Computed properties of Ni2NBr (P-6m2)

Ni2NBr was modelled from Ni2PBr (P-6m2; itself made from CrTe by substitution) by replacing P by N.

PBEsol: plane-wave DFT (Quantum ESPRESSO), gave the structure
SevenNet-0: machine-learned potential, relaxed for itself
r2SCAN: meta-GGA DFT (our DFT code), relaxed for itself
HSE06: hybrid DFT (our DFT code), at the PBEsol geometry

Computing times, on virtual CPUs of a shared Intel Xeon (Granite Rapids) server
Method | k-points | One run
PBEsol (Quantum ESPRESSO) | 14×14×7 | not given
r2SCAN (our DFT code) | 14×14×7 | 92 s on 2 CPUs
HSE06 (our DFT code) | 8×8×4 | 3.2 min on 4 CPUs
SevenNet-0 | n/a | under 1 s on 1 CPU
One run is the wall time to compute the 4-atom cell from scratch, at fixed geometry with those k-points, plus any analysis of its bands, orbitals and charges, which differs between methods.

A machine-learned potential finds that this structure, once disturbed, distorts and gains at least 404 meV per atom. The density of states is a broadened average over interpolated bands, and can be 20% or more from the value at the Fermi level itself. The formation energy's elemental references include the Br2 molecule. The Fermi velocity is from interpolated bands, which at times puts it 10 to 20% too low. The spins were started parallel, and another order may lie lower.

The crystal is hexagonal (P-6m2). Its primitive cell in POSCAR format:
Ni2NBr
1.0
3.0175 0 0
-1.5087 2.6132 0
0 0 6.1406
N Ni Br
1 2 1
Direct
0.3333 0.6667 0.5
0 0 0.679
0 0 0.321
0.6667 0.3333 0

Property | Method and value
Formation energy (eV/atom) | PBEsol gives 0.416, SevenNet-0 gives 0.451
Spin moment per atom (μB) | PBEsol gives 0.01, r2SCAN gives 0.95, HSE06 gives 1.00
Volume per atom (Å³) | PBEsol gives 12.11, SevenNet-0 gives 12.57
Density of states at E_F (states/eV per atom) | PBEsol gives 1.03, r2SCAN gives 0.48
Mean Fermi velocity (10⁵ m/s) | PBEsol gives 2.2, r2SCAN gives 1.5

It has no band gap in PBEsol, and the states at the Fermi level are mainly Ni d.

At 0 K, SevenNet-0 finds it unstable, with imaginary vibration at the zone centre (down to 76i cm⁻¹). In PBEsol it is unstable against its elements.